Computed properties of Cs2SnBr5Cl (I4mm)

This crystal was derived from Cs2SnCl6 (Fm-3m) by replacing 83.3% of the Cl by Br in an ordered pattern.

We optimised the atoms and lattice with plane-wave PBEsol in VASP, keeping the symmetry. We then ran the hybrid HSE06@PBE (GPAW) on the result. For comparison we relaxed it with the machine-learned potential PET-OMat-S.

Computing times, on virtual CPUs of a shared server
Method | k-points | One run
PBEsol (VASP) | 5×5×5 | not given
HSE06@PBE (GPAW) | 3×3×3 | 1.9 min on 4 CPUs
PET-OMat-S | n/a | under 1 s on 1 CPU
One run is the wall time to compute the 9-atom cell from scratch, at fixed geometry with those k-points, plus any analysis of its bands, orbitals and charges, which differs between methods.

The formation energy's elemental references include the Br2 molecule.

The crystal is tetragonal (I4mm). Its primitive cell in extended XYZ format, in Å:
9
Lattice="0 5.3637 5.3637 5.3893 0 5.3637 5.3893 5.3637 0" pbc="T T T"
Br 5.37 5.364 2.62
Br 2.607 5.364 5.364
Br 5.37 2.62 5.364
Br 5.37 5.364 8.108
Br 5.37 8.108 5.364
Cl 8.296 5.364 5.364
Sn 10.758 5.364 5.364
Cs 2.682 2.682 2.682
Cs 8.071 8.046 8.046

Sn has 5 Br at 2.62 to 2.63 and 1 Cl at 2.46 Å.

Property | Method and value
Band gap (eV) | PBEsol gives 1.35, HSE06@PBE gives 2.45
Formation energy (eV/atom) | PBEsol gives −1.443, PET-OMat-S gives −1.460
Volume per atom (Å³) | PBEsol gives 34.46, PET-OMat-S gives 39.09
Mean static permittivity | PBEsol gives 6.9
Bulk modulus (GPa) | PBEsol gives 11, PET-OMat-S gives 8
Harmonic-mean electron mass (m_e) | PBEsol gives 0.365
Long-wavelength refractive index | PBEsol gives 1.87
Shear modulus (GPa) | PBEsol gives 6, PET-OMat-S gives 4
Debye temperature from elasticity (K) | PBEsol gives 121, PET-OMat-S gives 97

In PBEsol the gap is direct; the valence edge is mainly Br p; the conduction edge is mainly Sn s and Br p.

At 0 K, PBEsol finds no imaginary vibration at the zone centre.